Relaxed structures: Mn2FePdNi2

Films of Mn2FePdNi2 with (110) faces were cut to different thicknesses. Each has the bulk's composition, and bare surfaces. The in-plane lattice was held at the bulk's, and all atoms relaxed.

The (110) surface of Mn2FePdNi2 (P4mm), 3.9 Å film, spin-polarized, relaxed in r2SCAN:
12
Lattice="9.9005 0 0 0 3.9468 0 0 0 14.9286" pbc="T T F"
Mn 3.352 1.973 6.393
Mn 6.725 1.973 6.373
Fe 9.686 1.973 6.365
Pd 1.469 0 6.51
Ni 8.37 0 6.649
Ni 5.05 0 6.748
Ni 5.05 1.973 8.181
Ni 8.37 1.973 8.28
Pd 1.469 1.973 8.419
Mn 3.352 0 8.536
Mn 6.725 0 8.556
Fe 9.686 0 8.564

The (110) surface of Mn2FePdNi2 (P4mm), 3.9 Å film, spin-polarized, relaxed in PBEsol:
12
Lattice="10.0482 0 0 0 3.8287 0 0 0 14.9286" pbc="T T F"
Mn 3.528 1.914 6.421
Mn 6.687 1.914 6.414
Pd 1.702 0 6.518
Fe 9.867 1.914 6.638
Ni 5.125 0 6.665
Ni 8.26 0 6.651
Fe 9.867 0 8.29
Ni 5.125 1.914 8.263
Ni 8.26 1.914 8.278
Pd 1.702 1.914 8.41
Mn 3.528 0 8.507
Mn 6.687 0 8.515

The (110) surface of Mn2FePdNi2 (P4mm), 5.8 Å film, spin-polarized, relaxed in r2SCAN:
18
Lattice="9.9005 0 0 0 3.9468 0 0 0 16.8572" pbc="T T F"
Mn 3.472 1.973 6.319
Mn 6.638 1.973 6.324
Pd 1.603 0 6.461
Ni 5.05 0 6.554
Ni 8.237 0 6.651
Fe 9.642 1.973 6.663
Mn 3.468 0 8.429
Mn 6.558 0 8.429
Fe 9.796 0 8.429
Pd 1.736 1.973 8.429
Ni 5.042 1.973 8.429
Ni 8.07 1.973 8.429
Ni 8.237 0 10.206
Fe 9.642 1.973 10.194
Ni 5.05 0 10.303
Pd 1.603 0 10.396
Mn 3.472 1.973 10.538
Mn 6.638 1.973 10.533

The (110) surface of Mn2FePdNi2 (P4mm), 5.8 Å film, spin-polarized, relaxed in PBEsol:
18
Lattice="10.0482 0 0 0 3.8287 0 0 0 16.8572" pbc="T T F"
Mn 3.57 1.914 6.378
Mn 6.699 1.914 6.377
Pd 1.65 0 6.492
Ni 5.128 0 6.637
Ni 8.313 0 6.704
Fe 9.813 1.914 6.749
Mn 3.507 0 8.429
Mn 6.66 0 8.429
Fe 9.943 0 8.429
Pd 1.763 1.914 8.429
Ni 5.131 1.914 8.429
Ni 8.156 1.914 8.429
Fe 9.813 1.914 10.108
Ni 5.128 0 10.22
Ni 8.313 0 10.153
Pd 1.65 0 10.366
Mn 3.57 1.914 10.479
Mn 6.699 1.914 10.48

The (110) surface of Mn2FePdNi2 (P4mm), 7.7 Å film, spin-polarized, relaxed in r2SCAN:
24
Lattice="9.9005 0 0 0 3.9468 0 0 0 18.7857" pbc="T T F"
Mn 3.455 1.973 6.247
Mn 6.697 1.973 6.291
Pd 1.52 0 6.48
Ni 5.076 0 6.484
Ni 8.284 0 6.682
Fe 9.63 1.973 6.671
Mn 3.5 0 8.333
Ni 5.036 1.973 8.344
Mn 6.535 0 8.373
Pd 1.747 1.973 8.388
Ni 8.064 1.973 8.452
Fe 9.76 0 8.554
Fe 9.76 1.973 10.232
Ni 8.064 0 10.333
Pd 1.747 0 10.398
Ni 5.036 0 10.442
Mn 6.535 1.973 10.413
Mn 3.5 1.973 10.453
Fe 9.63 0 12.115
Ni 8.284 1.973 12.104
Pd 1.52 1.973 12.306
Ni 5.076 1.973 12.302
Mn 3.455 0 12.539
Mn 6.697 0 12.495

The (110) surface of Mn2FePdNi2 (P4mm), 7.7 Å film, spin-polarized, relaxed in PBEsol:
24
Lattice="10.0482 0 0 0 3.8287 0 0 0 18.7857" pbc="T T F"
Mn 3.55 1.914 6.329
Mn 6.757 1.914 6.378
Pd 1.593 0 6.511
Ni 5.143 0 6.593
Ni 8.347 0 6.762
Fe 9.802 1.914 6.803
Mn 3.542 0 8.362
Mn 6.628 0 8.406
Pd 1.771 1.914 8.402
Ni 5.105 1.914 8.394
Ni 8.18 1.914 8.494
Fe 9.919 0 8.553
Fe 9.919 1.914 10.232
Ni 8.18 0 10.292
Pd 1.771 0 10.383
Ni 5.105 0 10.392
Mn 3.542 1.914 10.424
Mn 6.628 1.914 10.379
Fe 9.802 0 11.983
Ni 8.347 1.914 12.023
Ni 5.143 1.914 12.193
Pd 1.593 1.914 12.274
Mn 6.757 0 12.408
Mn 3.55 0 12.456
